Relaxed structures: HfZrTa2Te8

In HfZrTa2Te8, one Te atom in 24 (site 1 of 4) was replaced by S or I. All runs used one cell of 36 atoms, in which the atoms and the lattice relaxed.

HfZrTa2Te8 (P-3m1), relaxed in r2SCAN+D3(BJ):
{"group": "P-3m1", "cell": {"a": 3.835, "c": 27.159}, "sites": [["Hf", "1b", 0, 0, 0.5], ["Ta", "2c", 0, 0, 0.2497], ["Te", "2d", "1/3", "2/3", 0.1858], ["Te", "2d", "1/3", "2/3", 0.4337], ["Te", "2d", "1/3", "2/3", 0.6864], ["Te", "2d", "1/3", "2/3", 0.9324], ["Zr", "1a", 0, 0, 0]]}

HfZrTa2Te8 (P-3m1), relaxed in rVV10:
{"group": "P-3m1", "cell": {"a": 3.881, "c": 27.288}, "sites": [["Hf", "1b", 0, 0, 0.5], ["Ta", "2c", 0, 0, 0.2499], ["Te", "2d", "1/3", "2/3", 0.1851], ["Te", "2d", "1/3", "2/3", 0.4328], ["Te", "2d", "1/3", "2/3", 0.6852], ["Te", "2d", "1/3", "2/3", 0.9316], ["Zr", "1a", 0, 0, 0]]}

HfZrTa2Te8 (P-3m1), relaxed in r2SCAN+D3(BJ)-ATM:
{"group": "P-3m1", "cell": {"a": 3.842, "c": 27.347}, "sites": [["Hf", "1b", 0, 0, 0.5], ["Ta", "2c", 0, 0, 0.2496], ["Te", "2d", "1/3", "2/3", 0.0671], ["Te", "2d", "1/3", "2/3", 0.313], ["Te", "2d", "1/3", "2/3", 0.5658], ["Te", "2d", "1/3", "2/3", 0.8138], ["Zr", "1a", 0, 0, 0]]}

HfZrTa2Te8 (P-3m1), relaxed in HSE06+D3(BJ):
{"group": "P-3m1", "cell": {"a": 3.724, "c": 25.783}, "sites": [["Hf", "1b", 0, 0, 0.5], ["Ta", "2c", 0, 0, 0.2496], ["Te", "2d", "1/3", "2/3", 0.1814], ["Te", "2d", "1/3", "2/3", 0.429], ["Te", "2d", "1/3", "2/3", 0.6821], ["Te", "2d", "1/3", "2/3", 0.9281], ["Zr", "1a", 0, 0, 0]]}

S substituting for Te (site 1 of 4) in HfZrTa2Te8 (P-3m1), 1 in 24, relaxed in r2SCAN+D3(BJ):
{"group": "P31m", "cell": {"a": 6.634, "c": 27.026}, "sites": [["Hf", "3c", 0, 0.3333, 0.5012], ["S", "1a", 0, 0, 0.8058], ["Ta", "3c", 0, 0.2994, 0.7539], ["Ta", "3c", 0, 0.3335, 0.2493], ["Te", "1a", 0, 0, 0.0659], ["Te", "1a", 0, 0, 0.3135], ["Te", "1a", 0, 0, 0.5682], ["Te", "2b", "1/3", "2/3", 0.0659], ["Te", "2b", "1/3", "2/3", 0.3136], ["Te", "2b", "1/3", "2/3", 0.5677], ["Te", "2b", "1/3", "2/3", 0.8149], ["Te", "3c", 0, 0.653, 0.6893], ["Te", "3c", 0, 0.6667, 0.4344], ["Te", "3c", 0, 0.6667, 0.185], ["Te", "3c", 0, 0.668, 0.9299], ["Zr", "3c", 0, 0.3339, 0.9978]]}

S substituting for Te (site 1 of 4) in HfZrTa2Te8 (P-3m1), 1 in 24, relaxed in rVV10:
{"group": "P31m", "cell": {"a": 6.729, "c": 26.982}, "sites": [["Hf", "3c", 0, 0.3333, 0.5016], ["S", "1a", 0, 0, 0.8119], ["Ta", "3c", 0, 0.2829, 0.7547], ["Ta", "3c", 0, 0.3333, 0.2492], ["Te", "1a", 0, 0, 0.066], ["Te", "1a", 0, 0, 0.3147], ["Te", "1a", 0, 0, 0.57], ["Te", "2b", "1/3", "2/3", 0.066], ["Te", "2b", "1/3", "2/3", 0.3147], ["Te", "2b", "1/3", "2/3", 0.5692], ["Te", "2b", "1/3", "2/3", 0.814], ["Te", "3c", 0, 0.6478, 0.6891], ["Te", "3c", 0, 0.6666, 0.1837], ["Te", "3c", 0, 0.6668, 0.4336], ["Te", "3c", 0, 0.6681, 0.9278], ["Zr", "3c", 0, 0.3339, 0.9969]]}

S substituting for Te (site 1 of 4) in HfZrTa2Te8 (P-3m1), 1 in 24, relaxed in r2SCAN+D3(BJ)-ATM:
{"group": "P31m", "cell": {"a": 6.646, "c": 27.197}, "sites": [["Hf", "3c", 0, 0.3333, 0.5011], ["S", "1a", 0, 0, 0.8054], ["Ta", "3c", 0, 0.2996, 0.754], ["Ta", "3c", 0, 0.3335, 0.2492], ["Te", "1a", 0, 0, 0.0655], ["Te", "1a", 0, 0, 0.313], ["Te", "1a", 0, 0, 0.5677], ["Te", "2b", "1/3", "2/3", 0.0655], ["Te", "2b", "1/3", "2/3", 0.3131], ["Te", "2b", "1/3", "2/3", 0.5673], ["Te", "2b", "1/3", "2/3", 0.8146], ["Te", "3c", 0, 0.6532, 0.6898], ["Te", "3c", 0, 0.6667, 0.1853], ["Te", "3c", 0, 0.6667, 0.4348], ["Te", "3c", 0, 0.6679, 0.9304], ["Zr", "3c", 0, 0.3338, 0.9979]]}

S substituting for Te (site 1 of 4) in HfZrTa2Te8 (P-3m1), 1 in 24, relaxed in HSE06+D3(BJ):
{"group": "P31m", "cell": {"a": 6.448, "c": 25.679}, "sites": [["Hf", "3c", 0, 0.333, 0.5011], ["S", "1a", 0, 0, 0.8097], ["Ta", "3c", 0, 0.3024, 0.7535], ["Ta", "3c", 0, 0.3338, 0.2495], ["Te", "1a", 0, 0, 0.0704], ["Te", "1a", 0, 0, 0.3179], ["Te", "1a", 0, 0, 0.5729], ["Te", "2b", "1/3", "2/3", 0.0704], ["Te", "2b", "1/3", "2/3", 0.318], ["Te", "2b", "1/3", "2/3", 0.5721], ["Te", "2b", "1/3", "2/3", 0.8188], ["Te", "3c", 0, 0.6532, 0.6847], ["Te", "3c", 0, 0.6666, 0.4298], ["Te", "3c", 0, 0.6669, 0.1809], ["Te", "3c", 0, 0.6688, 0.9259], ["Zr", "3c", 0, 0.3342, 0.9982]]}

I substituting for Te (site 1 of 4) in HfZrTa2Te8 (P-3m1), 1 in 24, relaxed in r2SCAN+D3(BJ):
{"group": "P31m", "cell": {"a": 6.662, "c": 27.181}, "sites": [["Hf", "3c", 0, 0.3334, 0.4996], ["I", "1a", 0, 0, 0.8054], ["Ta", "3c", 0, 0.3332, 0.25], ["Ta", "3c", 0, 0.3845, 0.7487], ["Te", "1a", 0, 0, 0.0685], ["Te", "1a", 0, 0, 0.3138], ["Te", "1a", 0, 0, 0.5653], ["Te", "2b", "1/3", "2/3", 0.0685], ["Te", "2b", "1/3", "2/3", 0.3137], ["Te", "2b", "1/3", "2/3", 0.566], ["Te", "2b", "1/3", "2/3", 0.8166], ["Te", "3c", 0, 0.6665, 0.4335], ["Te", "3c", 0, 0.6666, 0.1864], ["Te", "3c", 0, 0.6667, 0.9338], ["Te", "3c", 0, 0.6875, 0.6858], ["Zr", "3c", 0, 0.3333, 0.0012]]}

I substituting for Te (site 1 of 4) in HfZrTa2Te8 (P-3m1), 1 in 24, relaxed in rVV10:
{"group": "P31m", "cell": {"a": 6.739, "c": 27.329}, "sites": [["Hf", "3c", 0, 0.3335, 0.4994], ["I", "1a", 0, 0, 0.8058], ["Ta", "3c", 0, 0.3326, 0.2503], ["Ta", "3c", 0, 0.3861, 0.7487], ["Te", "1a", 0, 0, 0.0694], ["Te", "1a", 0, 0, 0.315], ["Te", "1a", 0, 0, 0.5658], ["Te", "2b", "1/3", "2/3", 0.0693], ["Te", "2b", "1/3", "2/3", 0.3148], ["Te", "2b", "1/3", "2/3", 0.5667], ["Te", "2b", "1/3", "2/3", 0.8178], ["Te", "3c", 0, 0.6664, 0.1857], ["Te", "3c", 0, 0.6665, 0.4325], ["Te", "3c", 0, 0.6669, 0.9331], ["Te", "3c", 0, 0.688, 0.6847], ["Zr", "3c", 0, 0.3333, 0.0013]]}

I substituting for Te (site 1 of 4) in HfZrTa2Te8 (P-3m1), 1 in 24, relaxed in r2SCAN+D3(BJ)-ATM:
{"group": "P31m", "cell": {"a": 6.676, "c": 27.365}, "sites": [["Hf", "3c", 0, 0.3333, 0.4996], ["I", "1a", 0, 0, 0.8051], ["Ta", "3c", 0, 0.3333, 0.25], ["Ta", "3c", 0, 0.3844, 0.7489], ["Te", "1a", 0, 0, 0.068], ["Te", "1a", 0, 0, 0.3132], ["Te", "1a", 0, 0, 0.5648], ["Te", "2b", "1/3", "2/3", 0.068], ["Te", "2b", "1/3", "2/3", 0.3132], ["Te", "2b", "1/3", "2/3", 0.5654], ["Te", "2b", "1/3", "2/3", 0.8162], ["Te", "3c", 0, 0.6666, 0.434], ["Te", "3c", 0, 0.6667, 0.1868], ["Te", "3c", 0, 0.6667, 0.9343], ["Te", "3c", 0, 0.6874, 0.6864], ["Zr", "3c", 0, 0.3333, 0.0012]]}

I substituting for Te (site 1 of 4) in HfZrTa2Te8 (P-3m1), 1 in 24, relaxed in HSE06+D3(BJ):
{"group": "P31m", "cell": {"a": 6.464, "c": 25.961}, "sites": [["Hf", "3c", 0, 0.3334, 0.4993], ["I", "1a", 0, 0, 0.8064], ["Ta", "3c", 0, 0.3337, 0.2501], ["Ta", "3c", 0, 0.3865, 0.7489], ["Te", "1a", 0, 0, 0.0731], ["Te", "1a", 0, 0, 0.3177], ["Te", "1a", 0, 0, 0.5688], ["Te", "2b", "1/3", "2/3", 0.073], ["Te", "2b", "1/3", "2/3", 0.3178], ["Te", "2b", "1/3", "2/3", 0.5702], ["Te", "2b", "1/3", "2/3", 0.8214], ["Te", "3c", 0, 0.6666, 0.4288], ["Te", "3c", 0, 0.6667, 0.9303], ["Te", "3c", 0, 0.6669, 0.1824], ["Te", "3c", 0, 0.6888, 0.6815], ["Zr", "3c", 0, 0.3332, 0.0017]]}
